Relaxed structures: BaRuNiO6

In BaRuNiO6, every Ba atom was replaced by Ca or Sr. Each began in the structure of BaRuNiO6, and the atoms and the lattice relaxed within its symmetry.

BaRuNiO6 (P312), relaxed in r2SCAN (our DFT code):
{"group": "P312", "cell": {"a": 5.068, "c": 5.611}, "sites": [["Ba", "1c", "1/3", "2/3", 0], ["Ni", "1f", "2/3", "1/3", 0.5], ["O", "6l", 0.3395, 0.0733, 0.3095], ["Ru", "1b", 0, 0, 0.5]]}

BaRuNiO6 (P312), relaxed in PBEsol (our DFT code):
{"group": "P312", "cell": {"a": 5.069, "c": 5.521}, "sites": [["Ba", "1c", "1/3", "2/3", 0], ["Ni", "1f", "2/3", "1/3", 0.5], ["O", "6l", 0.3383, 0.0723, 0.3067], ["Ru", "1b", 0, 0, 0.5]]}

BaRuNiO6 (P312), relaxed in SCAN+rVV10 (VASP):
{"group": "P312", "cell": {"a": 5.059, "c": 5.558}, "sites": [["Ba", "1c", "1/3", "2/3", 0], ["Ni", "1f", "2/3", "1/3", 0.5], ["O", "6l", 0.3396, 0.0732, 0.3074], ["Ru", "1b", 0, 0, 0.5]]}

BaRuNiO6 (P312), relaxed in HSE06 (our DFT code):
{"group": "P312", "cell": {"a": 5.036, "c": 5.637}, "sites": [["Ba", "1c", "1/3", "2/3", 0], ["Ni", "1f", "2/3", "1/3", 0.5], ["O", "6l", 0.3398, 0.074, 0.3122], ["Ru", "1b", 0, 0, 0.5]]}

CaRuNiO6 (P312), spin-polarized, relaxed in r2SCAN (our DFT code):
{"group": "P312", "cell": {"a": 4.96, "c": 5.03}, "sites": [["Ca", "1c", "1/3", "2/3", 0], ["Ni", "1f", "2/3", "1/3", 0.5], ["O", "6l", 0.3414, 0.0439, 0.2936], ["Ru", "1b", 0, 0, 0.5]]}

CaRuNiO6 (P312), spin-polarized, relaxed in PBEsol (our DFT code):
{"group": "P312", "cell": {"a": 4.964, "c": 4.981}, "sites": [["Ca", "1c", "1/3", "2/3", 0], ["Ni", "1f", "2/3", "1/3", 0.5], ["O", "6l", 0.3403, 0.0434, 0.2923], ["Ru", "1b", 0, 0, 0.5]]}

CaRuNiO6 (P312), spin-polarized, relaxed in SCAN+rVV10 (VASP):
{"group": "P312", "cell": {"a": 4.956, "c": 5.001}, "sites": [["Ca", "1c", "1/3", "2/3", 0], ["Ni", "1f", "2/3", "1/3", 0.5], ["O", "6l", 0.3413, 0.0438, 0.2923], ["Ru", "1b", 0, 0, 0.5]]}

CaRuNiO6 (P312), spin-polarized, relaxed in HSE06 (our DFT code):
{"group": "P312", "cell": {"a": 4.93, "c": 5.081}, "sites": [["Ca", "1c", "1/3", "2/3", 0], ["Ni", "1f", "2/3", "1/3", 0.5], ["O", "6l", 0.3409, 0.0441, 0.2973], ["Ru", "1b", 0, 0, 0.5]]}

SrRuNiO6 (P312), spin-polarized, relaxed in SCAN+rVV10 (VASP):
{"group": "P312", "cell": {"a": 4.989, "c": 5.345}, "sites": [["Ni", "1f", "2/3", "1/3", 0.5], ["O", "6l", 0.3413, 0.0515, 0.3039], ["Ru", "1b", 0, 0, 0.5], ["Sr", "1c", "1/3", "2/3", 0]]}

SrRuNiO6 (P312), spin-polarized, relaxed in HSE06 (our DFT code):
{"group": "P312", "cell": {"a": 4.966, "c": 5.412}, "sites": [["Ni", "1f", "2/3", "1/3", 0.5], ["O", "6l", 0.3407, 0.051, 0.3083], ["Ru", "1b", 0, 0, 0.5], ["Sr", "1c", "1/3", "2/3", 0]]}

CaRuNiO6 (P312), held on the lattice of BaRuNiO6, spin-polarized, relaxed in r2SCAN (our DFT code):
{"group": "P312", "cell": {"a": 5.068, "c": 5.61}, "sites": [["Ca", "1c", "1/3", "2/3", 0], ["Ni", "1f", "2/3", "1/3", 0.5], ["O", "6l", 0.3393, 0.0455, 0.3129], ["Ru", "1b", 0, 0, 0.5]]}

CaRuNiO6 (P312), held on the lattice of BaRuNiO6, spin-polarized, relaxed in PBEsol (our DFT code):
{"group": "P312", "cell": {"a": 5.069, "c": 5.521}, "sites": [["Ca", "1c", "1/3", "2/3", 0], ["Ni", "1f", "2/3", "1/3", 0.5], ["O", "6l", 0.3382, 0.0448, 0.3111], ["Ru", "1b", 0, 0, 0.5]]}

CaRuNiO6 (P312), held on the lattice of BaRuNiO6, spin-polarized, relaxed in SCAN+rVV10 (VASP):
{"group": "P312", "cell": {"a": 5.059, "c": 5.558}, "sites": [["Ca", "1c", "1/3", "2/3", 0], ["Ni", "1f", "2/3", "1/3", 0.5], ["O", "6l", 0.3393, 0.0447, 0.3111], ["Ru", "1b", 0, 0, 0.5]]}

CaRuNiO6 (P312), held on the lattice of BaRuNiO6, spin-polarized, relaxed in HSE06 (our DFT code):
{"group": "P312", "cell": {"a": 5.036, "c": 5.638}, "sites": [["Ca", "1c", "1/3", "2/3", 0], ["Ni", "1f", "2/3", "1/3", 0.5], ["O", "6l", 0.3389, 0.0467, 0.3152], ["Ru", "1b", 0, 0, 0.5]]}
